Relaxed structures: HfSi

The crystal structure of HfSi was changed from Cmcm to Pnma, zinc blende or wurtzite. The composition was held, and the atoms and the lattice relaxed within each structure's symmetry.

HfSi (Cmcm), relaxed in r2SCAN+SOC:
{"group": "Cmcm", "cell": {"a": 3.696, "b": 9.784, "c": 3.725}, "sites": [["Hf", "4c", 0, 0.1458, 0.75], ["Si", "4c", 0, 0.421, 0.75]]}

HfSi (F-43m), unstable to distortion according to a learned potential, relaxed in r2SCAN+SOC:
{"group": "F-43m", "cell": {"a": 6.044}, "sites": [["Hf", "4a", 0, 0, 0], ["Si", "4d", 0.25, 0.25, 0.75]]}

HfSi (P63/mmc), relaxed in r2SCAN+SOC:
{"group": "P6_3/mmc", "cell": {"a": 4.579, "c": 5.222}, "sites": [["Hf", "2d", "1/3", "2/3", 0.75], ["Si", "2c", "1/3", "2/3", 0.25]]}
